Relaxed structures: Mg2Au3Ag3

Films of Mg2Au3Ag3 were cut with (010) or (100) faces. Each has the bulk's composition, and bare surfaces. Indices refer to the conventional cell of the ordered crystal (Immm). On the tetragonal axes of the simpler crystal in which Ag and Au aren't told apart, (010) is of the type {110} and (100) is of the type {110}. The in-plane lattice was held at the bulk's, and all atoms relaxed.

Mg2Au3Ag3 (Immm), relaxed in PBEsol:
{"group": "Immm", "cell": {"a": 4.77, "b": 4.774, "c": 11.997}, "sites": [["Ag", "2a", 0, 0, 0], ["Ag", "4j", 0, 0.5, 0.1234], ["Au", "2c", 0, 0, 0.5], ["Au", "4j", 0, 0.5, 0.3694], ["Mg", "4i", 0, 0, 0.2521]]}

Mg2Au3Ag3 (Immm), relaxed in r2SCAN+D4:
{"group": "Immm", "cell": {"a": 4.751, "b": 4.756, "c": 12.236}, "sites": [["Ag", "2a", 0, 0, 0], ["Ag", "4j", 0, 0.5, 0.1236], ["Au", "2c", 0, 0, 0.5], ["Au", "4j", 0, 0.5, 0.3662], ["Mg", "4i", 0, 0, 0.2526]]}

The (010) surface of Mg2Au3Ag3 (Immm), 9.6 Å film, relaxed in r2SCAN:
32
Lattice="12.2318 0 0 0 4.7835 0 0 0 20.2065" pbc="T T F"
Ag 1.451 0 6.201
Ag 10.781 0 6.201
Au 4.307 0 6.499
Au 7.925 0 6.499
Mg 2.91 2.392 6.566
Ag 6.116 2.392 6.643
Mg 9.322 2.392 6.566
Au 0 2.392 6.765
Ag 0 0 8.678
Au 6.116 0 8.654
Mg 2.98 0 8.784
Mg 9.252 0 8.784
Ag 4.605 2.392 9.053
Ag 7.627 2.392 9.053
Au 1.619 2.392 9.17
Au 10.612 2.392 9.17
Au 4.497 0 11.037
Au 7.735 0 11.037
Ag 1.511 0 11.154
Ag 10.721 0 11.154
Mg 3.136 2.392 11.423
Mg 9.096 2.392 11.423
Ag 6.116 2.392 11.528
Au 0 2.392 11.553
Au 6.116 0 13.441
Ag 0 0 13.564
Mg 3.206 0 13.641
Mg 9.026 0 13.641
Au 1.809 2.392 13.707
Au 10.423 2.392 13.707
Ag 4.665 2.392 14.005
Ag 7.566 2.392 14.005

The (010) surface of Mg2Au3Ag3 (Immm), 9.6 Å film, relaxed in PBEsol:
32
Lattice="11.9965 0 0 0 4.7706 0 0 0 20.2065" pbc="T T F"
Ag 1.446 0 6.225
Ag 10.55 0 6.225
Au 4.307 0 6.47
Au 7.689 0 6.47
Mg 2.894 2.385 6.545
Mg 9.103 2.385 6.545
Ag 5.998 2.385 6.694
Au 0 2.385 6.774
Ag 0 0 8.652
Mg 2.944 0 8.746
Au 5.998 0 8.682
Mg 9.052 0 8.746
Ag 4.512 2.385 9.101
Ag 7.484 2.385 9.101
Au 1.572 2.385 9.164
Au 10.425 2.385 9.164
Au 4.426 0 11.043
Au 7.57 0 11.043
Ag 1.486 0 11.106
Ag 10.51 0 11.106
Au 0 2.385 11.525
Mg 3.054 2.385 11.46
Mg 8.942 2.385 11.46
Ag 5.998 2.385 11.555
Au 5.998 0 13.432
Ag 0 0 13.512
Mg 3.104 0 13.662
Mg 8.892 0 13.662
Au 1.691 2.385 13.737
Au 10.305 2.385 13.737
Ag 4.552 2.385 13.982
Ag 7.445 2.385 13.982

The (010) surface of Mg2Au3Ag3 (Immm), 9.6 Å film, relaxed in r2SCAN+D4:
32
Lattice="12.226 0 0 0 4.7529 0 0 0 20.2065" pbc="T T F"
Ag 1.453 0 6.22
Ag 10.773 0 6.22
Au 4.312 0 6.512
Au 7.914 0 6.512
Mg 2.912 2.376 6.571
Mg 9.314 2.376 6.571
Ag 6.113 2.376 6.656
Au 0 2.376 6.783
Ag 0 0 8.694
Au 6.113 0 8.668
Mg 2.977 0 8.783
Mg 9.249 0 8.783
Ag 4.596 2.376 9.056
Ag 7.63 2.376 9.056
Au 1.623 2.376 9.175
Au 10.603 2.376 9.175
Au 4.49 0 11.031
Au 7.736 0 11.031
Ag 1.517 0 11.15
Ag 10.709 0 11.15
Mg 3.136 2.376 11.423
Mg 9.09 2.376 11.423
Au 0 2.376 11.538
Ag 6.113 2.376 11.513
Au 6.113 0 13.423
Ag 0 0 13.551
Mg 3.201 0 13.635
Mg 9.025 0 13.635
Au 1.801 2.376 13.695
Au 10.425 2.376 13.695
Ag 4.66 2.376 13.986
Ag 7.566 2.376 13.986

The (100) surface of Mg2Au3Ag3 (Immm), 9.6 Å film, relaxed in r2SCAN:
32
Lattice="12.2318 0 0 0 4.7893 0 0 0 20.1858" pbc="T T F"
Ag 4.564 0 6.306
Ag 7.668 0 6.306
Au 1.627 0 6.514
Au 10.605 0 6.514
Mg 2.946 2.395 6.521
Mg 9.286 2.395 6.521
Au 0 2.395 6.684
Ag 6.116 2.395 6.709
Au 6.116 0 8.663
Mg 3.101 0 8.76
Mg 9.13 0 8.76
Ag 0 0 8.853
Au 4.429 2.395 9.02
Au 7.803 2.395 9.02
Ag 1.501 2.395 9.114
Ag 10.731 2.395 9.114
Ag 4.615 0 11.071
Ag 7.617 0 11.071
Au 1.687 0 11.165
Au 10.545 0 11.165
Ag 6.116 2.395 11.333
Mg 3.014 2.395 11.425
Mg 9.217 2.395 11.425
Au 0 2.395 11.523
Ag 0 0 13.477
Au 6.116 0 13.502
Mg 3.17 0 13.665
Mg 9.062 0 13.665
Au 4.489 2.395 13.672
Au 7.743 2.395 13.672
Ag 1.552 2.395 13.88
Ag 10.68 2.395 13.88

The (100) surface of Mg2Au3Ag3 (Immm), 9.6 Å film, relaxed in PBEsol:
32
Lattice="11.9965 0 0 0 4.7738 0 0 0 20.1858" pbc="T T F"
Ag 4.475 0 6.29
Ag 7.522 0 6.29
Au 1.564 0 6.471
Au 10.432 0 6.471
Mg 2.911 2.387 6.513
Mg 9.085 2.387 6.513
Au 0 2.387 6.723
Ag 5.998 2.387 6.723
Au 5.998 0 8.635
Mg 3.033 0 8.729
Mg 8.963 0 8.729
Ag 0 0 8.8
Ag 1.481 2.387 9.142
Au 4.388 2.387 9.057
Au 7.608 2.387 9.057
Ag 10.516 2.387 9.142
Ag 4.518 0 11.044
Ag 7.479 0 11.044
Au 1.61 0 11.129
Au 10.387 0 11.129
Ag 5.998 2.387 11.386
Mg 2.965 2.387 11.457
Mg 9.031 2.387 11.457
Au 0 2.387 11.55
Ag 0 0 13.462
Au 5.998 0 13.463
Mg 3.087 0 13.673
Mg 8.91 0 13.673
Au 4.434 2.387 13.715
Au 7.563 2.387 13.715
Ag 1.523 2.387 13.896
Ag 10.473 2.387 13.896

The (100) surface of Mg2Au3Ag3 (Immm), 9.6 Å film, relaxed in r2SCAN+D4:
32
Lattice="12.226 0 0 0 4.7585 0 0 0 20.1858" pbc="T T F"
Ag 4.56 0 6.326
Ag 7.666 0 6.326
Au 1.624 0 6.529
Au 10.602 0 6.529
Mg 2.949 2.379 6.525
Mg 9.277 2.379 6.525
Au 0 2.379 6.698
Ag 6.113 2.379 6.721
Au 6.113 0 8.678
Mg 3.098 0 8.766
Mg 9.128 0 8.766
Ag 0 0 8.865
Au 4.425 2.379 9.024
Au 7.801 2.379 9.024
Ag 1.506 2.379 9.115
Ag 10.72 2.379 9.115
Ag 4.607 0 11.071
Ag 7.619 0 11.071
Au 1.688 0 11.162
Au 10.538 0 11.162
Ag 6.113 2.379 11.321
Mg 3.015 2.379 11.42
Mg 9.211 2.379 11.42
Au 0 2.379 11.508
Ag 0 0 13.465
Au 6.113 0 13.488
Mg 3.164 0 13.661
Mg 9.062 0 13.661
Au 4.489 2.379 13.657
Au 7.737 2.379 13.657
Ag 1.553 2.379 13.86
Ag 10.673 2.379 13.86
